IrOS (Cmmm)

The starting structure is that of IrO2 (P4_2/mnm), with half of the O replaced by S in one ordered arrangement.

How was it computed?
The geometry is from PBE (Quantum ESPRESSO, 80 Ry cutoff) under symmetry constraints. Values from the machine-learned potential MACE-MPA-0 follow a separate relaxation.

Computing times, on virtual CPUs of a shared server
Method | k-points | One run
PBE (Quantum ESPRESSO) | 8×8×11 | 1.7 min on 8 CPUs
MS2 (VASP) | 8×8×11 | not given
MACE-MPA-0 | n/a | under 1 s on 1 CPU
One run is the wall time to compute the 6-atom cell from scratch, at fixed geometry with those k-points, plus any analysis of its bands, orbitals and charges, which differs between methods.

A machine-learned potential finds that this structure, once disturbed, distorts and gains at least 53 meV per atom. The density of states is a broadened average over interpolated bands, and can be 20% or more from the value at the Fermi level itself. The formation energy's elemental references include the S8 molecule.

Where are the atoms?
Orthorhombic, Cmmm (No. 65), with a = 6.415 Å, b = 7.698 Å, c = 3.401 Å
O 4h (0.185, 0, 1/2)
S 4i (0, 0.298, 0)
Ir 2c (0, 1/2, 1/2), 2a (0, 0, 0)

What does the calculation predict?
Formation energy (eV/atom): PBE gives −0.380, MACE-MPA-0 gives −0.437
Volume per atom (Å³): PBE gives 14.00, MACE-MPA-0 gives 14.27
Density of states at E_F (states/eV per atom): PBE gives 0.57

It has no band gap in PBE, and the states at the Fermi level are mainly Ir d and O p. Local-orbital vdW-DF-C09 in the program SIESTA disagrees on the formation energy, giving −0.714 eV/atom.

What is known of its stability?
At 0 K, MACE-MPA-0 finds it unstable, with imaginary vibration at the zone centre (down to 91i cm⁻¹).